Crystal record: RhNiCuAl3 (Amm2)

RhNiCuAl3 was built from CoNiCuAl3 (Amm2; itself made from NiAl by substitution) by replacing Co by Rh.

How was it computed?
We optimised the atoms and lattice with plane-wave r2SCAN in VASP, keeping the symmetry. For comparison we relaxed it with the machine-learned potential PET-OMat-S.

Computing times, on virtual CPUs of a shared Intel Xeon server
Method | k-points | One run
r2SCAN (VASP) | 12×9×9 | not given
r2SCAN (GPAW) | 12×9×9 | 6.8 min on 8 CPUs
SCAN (VASP) | 12×9×9 | not given
PET-OMat-S | n/a | under 1 s on 1 CPU
One run is the wall time to compute the 6-atom cell from scratch, at fixed geometry with those k-points, plus any analysis of its bands, orbitals and charges, which differs between methods.

The properties listed below are for a state with no moment on Ni. The density of states is a broadened average over interpolated bands, and can be 20% or more from the value at the Fermi level itself.

Where are the atoms?
The crystal is orthorhombic (Amm2). Its primitive cell in fractional coordinates:
a, b, c = 2.922, 6.598, 6.598 Å; α, β, γ = 36.66°, 90°, 90°
Al 0.5 0.8393 0.8393
Al 0.5 0.1606 0.1606
Al 0.5 0.5006 0.5006
Rh 0 0.3308 0.3308
Ni 0 0.9997 0.9997
Cu 0 0.669 0.669

What does the calculation predict?
Property | Method and value
Formation energy (eV/atom) | r2SCAN gives −0.702, PET-OMat-S gives −0.648
Volume per atom (Å³) | r2SCAN gives 12.66, PET-OMat-S gives 12.97
Bulk modulus (GPa) | PET-OMat-S gives 152
Density of states at E_F (states/eV per atom) | r2SCAN gives 0.32

It has no band gap in r2SCAN, and the states at the Fermi level are mainly Ni d and Rh d.

What is known of its stability?
At 0 K, PET-OMat-S finds no imaginary vibration in a supercell of 12 atoms.